Cubic V6NiSi from first principles

This crystal was modelled from V6PtSi (Pm-3; itself made from Mo3Pt by substitution) by replacing Pt by Ni.

PBE: plane-wave DFT (VASP), gave the structure
MACE-MPA-0: machine-learned potential, relaxed for itself

Computing times, on virtual CPUs of a shared server
Method | k-points | One run
PBE (VASP) | 8×8×8 | 4.1 min on 2 CPUs
MACE-MPA-0 | n/a | under 1 s on 1 CPU
One run is the wall time to compute the 8-atom cell from scratch, at fixed geometry with those k-points, plus any analysis of its bands, orbitals and charges, which differs between methods.

The density of states is a broadened average over interpolated bands, and can be 20% or more from the value at the Fermi level itself. The spins were started parallel, and another order may lie lower.

{"space_group": "Pm-3 (No. 200)", "abc_angstrom": [4.689, 4.689, 4.689], "angles": [90, 90, 90], "sites": [["Si", "1a", 0, 0, 0], ["V", "6g", 0, 0.2511, 0.5], ["Ni", "1b", 0.5, 0.5, 0.5]]}

At 0 K, MACE-MPA-0 finds no imaginary vibration in a supercell of 64 atoms.

Property | PBE | MACE-MPA-0
Formation energy (eV/atom) | −0.285 | −0.298
Spin moment per atom (μB) | 0.23 | n/a
Volume per atom (Å³) | 12.89 | 12.64
Bulk modulus (GPa) | n/a | 164
Density of states at E_F (states/eV per atom) | 1.57 | n/a

It has no band gap in PBE, and the states at the Fermi level are mainly V d. Local-orbital PW91 in the program SIESTA disagrees on the spin moment per atom, giving 0.00 μB.